Relaxed structures: Ni3CuSn2

Films of Ni3CuSn2 with (11-20) faces were cut to different thicknesses. Each has the bulk's composition, and bare surfaces. The in-plane lattice was held at the bulk's, and all atoms relaxed.

The (11-20) surface of Ni3CuSn2 (P-6m2), 4.3 Å film, relaxed in PBE:
12
Lattice="5.3627 0 0 0 7.4877 0 0 0 15.1617" pbc="T T F"
Sn 0 0.625 6.098
Sn 2.681 4.367 6.083
Cu 0 4.367 6.406
Ni 2.681 0.625 6.509
Ni 1.36 2.496 7.582
Ni 4.003 2.496 7.582
Ni 1.36 6.24 7.58
Ni 4.003 6.24 7.58
Ni 2.681 4.368 8.653
Cu 0 0.624 8.755
Sn 2.681 0.623 9.079
Sn 0 4.368 9.064

The (11-20) surface of Ni3CuSn2 (P-6m2), 6.5 Å film, relaxed in PBE:
18
Lattice="5.3627 0 0 0 7.4877 0 0 0 17.3235" pbc="T T F"
Sn 0 0.818 5.963
Ni 2.681 1.344 6.436
Sn 2.681 3.916 6.4
Cu 0 3.341 6.598
Ni 1.388 6.304 6.843
Ni 3.975 6.304 6.843
Sn 2.681 0.208 8.662
Cu 0 0.386 8.662
Ni 1.381 2.61 8.662
Ni 3.982 2.61 8.662
Sn 0 5.017 8.662
Ni 2.681 5.015 8.662
Ni 1.388 6.304 10.48
Ni 3.975 6.304 10.48
Cu 0 3.341 10.725
Ni 2.681 1.344 10.887
Sn 2.681 3.916 10.924
Sn 0 0.818 11.361

The (11-20) surface of Ni3CuSn2 (P-6m2), 8.6 Å film, relaxed in PBE:
24
Lattice="5.3627 0 0 0 7.4877 0 0 0 19.4852" pbc="T T F"
Sn 0 0.507 5.496
Ni 2.681 1.181 6.162
Sn 2.681 3.746 6.603
Cu 0 2.765 6.818
Ni 1.429 6.321 6.803
Ni 3.933 6.321 6.803
Cu 0 0.587 8.279
Sn 2.681 0.31 8.538
Sn 0 5.065 8.553
Ni 2.681 5.15 8.726
Ni 1.348 2.743 8.95
Ni 4.014 2.743 8.95
Ni 1.348 6.487 10.535
Ni 4.014 6.487 10.535
Ni 2.681 1.406 10.76
Sn 0 1.321 10.933
Sn 2.681 4.054 10.947
Cu 0 4.331 11.207
Ni 1.429 2.577 12.682
Ni 3.933 2.577 12.682
Cu 0 6.508 12.667
Sn 2.681 0.002 12.883
Ni 2.681 4.925 13.323
Sn 0 4.251 13.989
